Relaxed structures: HfAlGe

Biaxial strain was applied to HfAlGe in the (001) plane. Positive strain is tensile. Indices refer to the conventional cell of the ordered crystal (Cmcm). The atoms and the rest of the lattice relaxed, so that the only stress is the imposed one.

HfAlGe (Cmcm), relaxed in PBEsol (GPAW):
{"group": "Cmcm", "cell": {"a": 3.84, "b": 14.309, "c": 3.822}, "sites": [["Al", "4c", 0, 0.2489, 0.75], ["Ge", "4c", 0, 0.4271, 0.25], ["Hf", "4c", 0, 0.0924, 0.25]]}

HfAlGe (Cmcm), relaxed in LDA (VASP):
{"group": "Cmcm", "cell": {"a": 3.807, "b": 14.2, "c": 3.797}, "sites": [["Al", "4c", 0, 0.2486, 0.75], ["Ge", "4c", 0, 0.4269, 0.25], ["Hf", "4c", 0, 0.0923, 0.25]]}

HfAlGe (Cmcm), relaxed in SOGGA (VASP):
{"group": "Cmcm", "cell": {"a": 3.83, "b": 14.18, "c": 3.814}, "sites": [["Al", "4c", 0, 0.2489, 0.75], ["Ge", "4c", 0, 0.4266, 0.25], ["Hf", "4c", 0, 0.0917, 0.25]]}

HfAlGe (Cmcm), relaxed in LAK (VASP):
{"group": "Cmcm", "cell": {"a": 3.883, "b": 14.562, "c": 3.844}, "sites": [["Al", "4c", 0, 0.2492, 0.75], ["Ge", "4c", 0, 0.4279, 0.25], ["Hf", "4c", 0, 0.0938, 0.25]]}

HfAlGe (Cmcm), -1.5% biaxial strain in the (001) plane, relaxed in r2SCAN (VASP):
{"group": "Cmcm", "cell": {"a": 3.784, "b": 14.228, "c": 3.876}, "sites": [["Al", "4c", 0, 0.2476, 0.25], ["Ge", "4c", 0, 0.4259, 0.75], ["Hf", "4c", 0, 0.0923, 0.75]]}

HfAlGe (Cmcm), -1.5% biaxial strain in the (001) plane, relaxed in PBEsol (GPAW):
{"group": "Cmcm", "cell": {"a": 3.783, "b": 14.094, "c": 3.879}, "sites": [["Al", "4c", 0, 0.2477, 0.25], ["Ge", "4c", 0, 0.4259, 0.75], ["Hf", "4c", 0, 0.0916, 0.75]]}

HfAlGe (Cmcm), -1.5% biaxial strain in the (001) plane, relaxed in LDA (VASP):
{"group": "Cmcm", "cell": {"a": 3.75, "b": 13.987, "c": 3.853}, "sites": [["Al", "4c", 0, 0.2475, 0.25], ["Ge", "4c", 0, 0.4257, 0.75], ["Hf", "4c", 0, 0.0915, 0.75]]}

HfAlGe (Cmcm), -1.5% biaxial strain in the (001) plane, relaxed in SOGGA (VASP):
{"group": "Cmcm", "cell": {"a": 3.772, "b": 13.968, "c": 3.871}, "sites": [["Al", "4c", 0, 0.2477, 0.25], ["Ge", "4c", 0, 0.4253, 0.75], ["Hf", "4c", 0, 0.0908, 0.75]]}

HfAlGe (Cmcm), -0.75% biaxial strain in the (001) plane, relaxed in r2SCAN (VASP):
{"group": "Cmcm", "cell": {"a": 3.813, "b": 14.336, "c": 3.848}, "sites": [["Al", "4c", 0, 0.2482, 0.25], ["Ge", "4c", 0, 0.4265, 0.75], ["Hf", "4c", 0, 0.0927, 0.75]]}

HfAlGe (Cmcm), -0.75% biaxial strain in the (001) plane, relaxed in PBEsol (GPAW):
{"group": "Cmcm", "cell": {"a": 3.811, "b": 14.201, "c": 3.85}, "sites": [["Al", "4c", 0, 0.2483, 0.25], ["Ge", "4c", 0, 0.4265, 0.75], ["Hf", "4c", 0, 0.0921, 0.75]]}

HfAlGe (Cmcm), -0.75% biaxial strain in the (001) plane, relaxed in LDA (VASP):
{"group": "Cmcm", "cell": {"a": 3.778, "b": 14.093, "c": 3.825}, "sites": [["Al", "4c", 0, 0.248, 0.25], ["Ge", "4c", 0, 0.4263, 0.75], ["Hf", "4c", 0, 0.0919, 0.75]]}

HfAlGe (Cmcm), -0.75% biaxial strain in the (001) plane, relaxed in SOGGA (VASP):
{"group": "Cmcm", "cell": {"a": 3.801, "b": 14.074, "c": 3.843}, "sites": [["Al", "4c", 0, 0.2483, 0.25], ["Ge", "4c", 0, 0.4259, 0.75], ["Hf", "4c", 0, 0.0913, 0.75]]}

HfAlGe (Cmcm), +0.75% biaxial strain in the (001) plane, relaxed in r2SCAN (VASP):
{"group": "Cmcm", "cell": {"a": 3.871, "b": 14.553, "c": 3.796}, "sites": [["Al", "4c", 0, 0.2494, 0.75], ["Ge", "4c", 0, 0.4278, 0.25], ["Hf", "4c", 0, 0.0935, 0.25]]}

HfAlGe (Cmcm), +0.75% biaxial strain in the (001) plane, relaxed in PBEsol (GPAW):
{"group": "Cmcm", "cell": {"a": 3.869, "b": 14.416, "c": 3.795}, "sites": [["Al", "4c", 0, 0.2495, 0.75], ["Ge", "4c", 0, 0.4276, 0.25], ["Hf", "4c", 0, 0.0928, 0.25]]}

HfAlGe (Cmcm), +0.75% biaxial strain in the (001) plane, relaxed in LDA (VASP):
{"group": "Cmcm", "cell": {"a": 3.835, "b": 14.306, "c": 3.77}, "sites": [["Al", "4c", 0, 0.2492, 0.75], ["Ge", "4c", 0, 0.4274, 0.25], ["Hf", "4c", 0, 0.0927, 0.25]]}

HfAlGe (Cmcm), +0.75% biaxial strain in the (001) plane, relaxed in SOGGA (VASP):
{"group": "Cmcm", "cell": {"a": 3.858, "b": 14.287, "c": 3.787}, "sites": [["Al", "4c", 0, 0.2495, 0.75], ["Ge", "4c", 0, 0.4271, 0.25], ["Hf", "4c", 0, 0.0921, 0.25]]}

HfAlGe (Cmcm), +1.5% biaxial strain in the (001) plane, relaxed in r2SCAN (VASP):
{"group": "Cmcm", "cell": {"a": 3.9, "b": 14.661, "c": 3.772}, "sites": [["Al", "4c", 0, 0.25, 0.75], ["Ge", "4c", 0, 0.4283, 0.25], ["Hf", "4c", 0, 0.0939, 0.25]]}

HfAlGe (Cmcm), +1.5% biaxial strain in the (001) plane, relaxed in PBEsol (GPAW):
{"group": "Cmcm", "cell": {"a": 3.898, "b": 14.523, "c": 3.769}, "sites": [["Al", "4c", 0, 0.2501, 0.75], ["Ge", "4c", 0, 0.4281, 0.25], ["Hf", "4c", 0, 0.0932, 0.25]]}

HfAlGe (Cmcm), +1.5% biaxial strain in the (001) plane, relaxed in LDA (VASP):
{"group": "Cmcm", "cell": {"a": 3.864, "b": 14.413, "c": 3.744}, "sites": [["Al", "4c", 0, 0.2499, 0.75], ["Ge", "4c", 0, 0.4279, 0.25], ["Hf", "4c", 0, 0.0931, 0.25]]}

HfAlGe (Cmcm), +1.5% biaxial strain in the (001) plane, relaxed in SOGGA (VASP):
{"group": "Cmcm", "cell": {"a": 3.887, "b": 14.393, "c": 3.761}, "sites": [["Al", "4c", 0, 0.2501, 0.75], ["Ge", "4c", 0, 0.4276, 0.25], ["Hf", "4c", 0, 0.0924, 0.25]]}

HfAlGe (Cmcm), +1.5% biaxial strain in the (001) plane, relaxed in LAK (VASP):
{"group": "Cmcm", "cell": {"a": 3.942, "b": 14.781, "c": 3.794}, "sites": [["Al", "4c", 0, 0.2503, 0.75], ["Ge", "4c", 0, 0.4292, 0.25], ["Hf", "4c", 0, 0.0945, 0.25]]}

HfAlGe (Cmcm), +1.5% biaxial strain in the (001) plane, other dimensions held, relaxed in r2SCAN (VASP):
{"group": "Cmcm", "cell": {"a": 3.9, "b": 14.661, "c": 3.821}, "sites": [["Al", "4c", 0, 0.2494, 0.75], ["Ge", "4c", 0, 0.428, 0.25], ["Hf", "4c", 0, 0.0937, 0.25]]}

HfAlGe (Cmcm), +1.5% biaxial strain in the (001) plane, other dimensions held, relaxed in PBEsol (GPAW):
{"group": "Cmcm", "cell": {"a": 3.898, "b": 14.523, "c": 3.822}, "sites": [["Al", "4c", 0, 0.2495, 0.75], ["Ge", "4c", 0, 0.4279, 0.25], ["Hf", "4c", 0, 0.0929, 0.25]]}

HfAlGe (Cmcm), +1.5% biaxial strain in the (001) plane, other dimensions held, relaxed in LDA (VASP):
{"group": "Cmcm", "cell": {"a": 3.864, "b": 14.413, "c": 3.797}, "sites": [["Al", "4c", 0, 0.2492, 0.75], ["Ge", "4c", 0, 0.4277, 0.25], ["Hf", "4c", 0, 0.0928, 0.25]]}

HfAlGe (Cmcm), +1.5% biaxial strain in the (001) plane, other dimensions held, relaxed in SOGGA (VASP):
{"group": "Cmcm", "cell": {"a": 3.887, "b": 14.393, "c": 3.814}, "sites": [["Al", "4c", 0, 0.2495, 0.75], ["Ge", "4c", 0, 0.4275, 0.25], ["Hf", "4c", 0, 0.0921, 0.25]]}
